Relaxed structures: Sn2InSbTe5

In Sn2InSbTe5, one Sb atom in 4 was replaced by Cd or Hg. All runs used one cell of 36 atoms, in which the atoms and the lattice relaxed.

Sn2InSbTe5 (P21), relaxed in rVV10:
{"group": "P2_1", "cell": {"a": 4.423, "b": 14.165, "c": 10.126, "beta": 101.58}, "sites": [["In", "2a", 0.06, 0.9995, 0.1091], ["Sb", "2a", 0.3024, 0.5948, 0.5922], ["Sn", "2a", 0.3516, 0.2414, 0.7268], ["Sn", "2a", 0.388, 0.887, 0.7576], ["Te", "2a", 0.0236, 0.3317, 0.0395], ["Te", "2a", 0.1598, 0.5899, 0.2898], ["Te", "2a", 0.1949, 0.94, 0.3883], ["Te", "2a", 0.2085, 0.2531, 0.4171], ["Te", "2a", 0.4566, 0.623, 0.9268]]}

Cd substituting for Sb in Sn2InSbTe5 (P21), 1 in 4, relaxed in r2SCAN+rVV10:
36
Lattice="-8.6343 0.2159 0.0037 2.4046 -9.8879 0.0891 4.3099 -0.2341 14.0475" pbc="T T T"
Sb -4.108 -5.726 1.349
Sb 0.225 -5.86 1.371
Te 0.133 -2.887 1.483
Te -4.175 -2.766 1.453
Te 0.174 -9.041 1.715
Te -4.147 -8.933 1.711
Te 2.325 -5.902 3.545
Te -2.01 -5.831 3.551
Sn -6.442 -2.742 3.634
Sn -2.06 -2.881 3.66
Te 2.48 -9.521 4.729
Te -1.81 -9.429 4.748
Sn 0.49 -7.526 5.584
Sn -3.826 -7.443 5.571
Te 0.164 -3.772 6.117
Te -4.202 -3.748 6.244
In 0.043 -1.095 6.971
In -4.28 -1.022 6.973
Te -1.969 -6.926 8.305
Cd 2.196 -3.985 8.349
Te 2.327 -6.988 8.355
Sb -2.091 -3.95 8.355
Te 2.208 -0.836 8.676
Te -2.121 -0.741 8.698
Sn 4.512 -7.271 10.355
Sn 0.239 -7.066 10.446
Te -4.136 -4.064 10.477
Te 0.193 -4.118 10.517
Te -4.55 -0.594 11.765
Te -0.202 -0.63 11.753
Sn -2.517 -2.538 12.634
Sn 1.707 -2.618 12.733
Te 2.335 -6.177 13.213
Te -2.006 -6.097 13.238
In 2.33 -8.88 14.041
In -1.989 -8.81 14.028

Cd substituting for Sb in Sn2InSbTe5 (P21), 1 in 4, relaxed in rVV10:
36
Lattice="-8.8567 0.2235 -0.0012 2.4724 -10.0015 0.0733 4.4295 -0.2145 14.083" pbc="T T T"
Sb 0.235 -5.927 1.376
Sb -4.218 -5.786 1.357
Te 0.125 -2.923 1.4
Te -4.275 -2.792 1.412
Te 0.194 -9.242 1.712
Te -4.238 -9.124 1.712
Te 2.372 -5.891 3.588
Te -2.071 -5.845 3.576
Sn -6.616 -2.631 3.589
Sn -2.127 -2.828 3.678
Te 2.517 -9.586 4.676
Te -1.891 -9.496 4.695
Sn 0.474 -7.58 5.616
Sn -3.959 -7.486 5.594
Te 0.174 -3.801 6.12
Te -4.3 -3.76 6.212
In 0.033 -1.07 6.984
In -4.389 -0.99 6.99
Te -2.025 -7.007 8.326
Te 2.407 -7.067 8.362
Sb -2.15 -3.999 8.405
Cd 2.238 -4.039 8.392
Te 2.255 -0.825 8.726
Te -2.179 -0.649 8.734
Sn 4.623 -7.43 10.433
Sn 0.259 -7.235 10.497
Te -4.256 -4.129 10.546
Te 0.193 -4.207 10.584
Te -0.123 -0.614 11.7
Te -4.561 -0.548 11.699
Sn 1.863 -2.604 12.743
Sn -2.507 -2.536 12.662
Te 2.392 -6.241 13.215
Te -2.057 -6.148 13.225
In -2.013 -8.914 14.046
In 2.412 -9 14.063

Hg substituting for Sb in Sn2InSbTe5 (P21), 1 in 4, relaxed in r2SCAN+rVV10:
36
Lattice="-8.6791 0.163 0.026 2.3513 -9.912 -0.0801 4.2976 0.0298 14.0239" pbc="T T T"
In -6.374 -8.748 -0.007
Te 0.059 -2.873 0.996
Te -4.27 -2.771 1.019
Sb 0.104 -5.765 1.111
Sb -4.216 -5.659 1.138
Te -4.18 -8.951 1.687
Te 0.122 -9.046 1.68
Te -2.163 -5.677 3.235
Te 2.192 -5.735 3.216
Sn -2.221 -2.763 3.576
Sn -6.569 -2.662 3.645
Te 2.575 -9.164 4.793
Te -1.776 -9.098 4.808
Sn 0.566 -7.183 5.584
Te -4.349 -3.484 5.648
Sn -3.778 -7.138 5.66
Te -0.059 -3.577 5.652
In -0.036 -1.078 6.92
In -4.258 -1.006 6.947
Te 2.164 -6.777 8.243
Te -2.217 -7.052 8.413
Sb -2.188 -4.055 8.508
Hg 2.119 -3.999 8.51
Te 2.193 -1.18 8.619
Te -2.13 -0.849 8.749
Sn 0.106 -7.046 10.497
Te -0.147 -4.101 10.505
Te -4.231 -3.969 10.5
Sn 4.431 -7.08 10.637
Te 0.023 -0.379 11.768
Te -4.386 -0.302 11.794
Sn -2.26 -2.351 12.648
Sn 2.096 -2.428 12.739
Te 2.133 -6.094 12.9
Te -2.213 -6.088 12.956
In 2.263 -8.753 13.955

Hg substituting for Sb in Sn2InSbTe5 (P21), 1 in 4, relaxed in rVV10:
36
Lattice="-8.9033 0.1837 0.0275 2.4337 -10.0135 -0.0934 4.4063 0.0387 14.0598" pbc="T T T"
In -2.074 -8.903 -0.057
In -6.526 -8.845 0.01
Te 0.104 -2.877 0.99
Te -4.357 -2.764 1.038
Sb 0.135 -5.819 1.129
Sb -4.299 -5.701 1.184
Te 0.136 -9.187 1.723
Te -4.276 -9.092 1.724
Te -2.187 -5.692 3.302
Te 2.263 -5.749 3.273
Sn -2.22 -2.703 3.593
Sn -6.683 -2.577 3.67
Te 2.543 -9.273 4.704
Te -1.92 -9.199 4.736
Sn 0.482 -7.267 5.572
Sn -3.984 -7.198 5.618
Te -0.007 -3.599 5.726
Te -4.402 -3.502 5.691
In -4.37 -0.961 7.001
In -0.04 -1.022 6.974
Te 2.291 -6.864 8.2
Te -2.231 -7.078 8.34
Sb -2.205 -4.08 8.502
Hg 2.144 -4.013 8.532
Te 2.246 -1.11 8.703
Te -2.187 -0.724 8.825
Sn 0.18 -7.297 10.423
Te -4.319 -4.008 10.521
Sn 4.584 -7.231 10.626
Te -0.135 -4.241 10.565
Te 0.071 -0.338 11.729
Te -4.498 -0.246 11.762
Sn -2.337 -2.335 12.623
Sn 2.15 -2.466 12.743
Te 2.2 -6.145 12.923
Te -2.261 -6.105 13.001
